Relaxed structures: MgSn2ZnO4

In MgSn2ZnO4, every Sn atom was replaced by Cu, Ge or Cd. Each began in the structure of MgSn2ZnO4, and the atoms and the lattice relaxed within its symmetry.

MgCu2ZnO4 (Pmm2), spin-polarized, unstable to distortion according to a learned potential, relaxed in rev-vdW-DF2 (VASP):
{"group": "Pmm2", "cell": {"a": 5.421, "b": 5.455, "c": 2.981}, "sites": [["Cu", "1c", 0.5, 0, 0.0631], ["Cu", "1d", 0.5, 0.5, 0.0585], ["Mg", "1a", 0, 0, 0.5664], ["O", "4i", 0.2379, 0.233, 0.0609], ["Zn", "1b", 0, 0.5, 0.0682]]}

MgGe2ZnO4 (Pmm2), unstable to distortion according to a learned potential, relaxed in rev-vdW-DF2 (VASP):
{"group": "Pmm2", "cell": {"a": 5.343, "b": 5.367, "c": 4.384}, "sites": [["Ge", "1b", 0, 0.5, 0.7808], ["Ge", "1d", 0.5, 0.5, 0.2167], ["Mg", "1a", 0, 0, 0.1127], ["O", "4i", 0.2494, 0.2605, 0.0015], ["Zn", "1c", 0.5, 0, 0.8836]]}

MgCd2ZnO4 (Pmm2), unstable to distortion according to a learned potential, relaxed in rev-vdW-DF2 (VASP):
{"group": "Pmm2", "cell": {"a": 5.675, "b": 5.7, "c": 3.202}, "sites": [["Cd", "1c", 0.5, 0, 0.3573], ["Cd", "1d", 0.5, 0.5, 0.6621], ["Mg", "1a", 0, 0, 0.9079], ["O", "4i", 0.2451, 0.2477, 0.0017], ["Zn", "1b", 0, 0.5, 0.0659]]}

MgCu2ZnO4 (Pmm2), held on the lattice of MgSn2ZnO4, spin-polarized, relaxed in rev-vdW-DF2 (VASP):
{"group": "Pmm2", "cell": {"a": 5.518, "b": 5.535, "c": 4.772}, "sites": [["Cu", "1b", 0, 0.5, 0.9813], ["Cu", "1d", 0.5, 0.5, 0.0158], ["Mg", "1a", 0, 0, 0.0356], ["O", "4i", 0.2491, 0.2527, 0.0003], ["Zn", "1c", 0.5, 0, 0.9663]]}
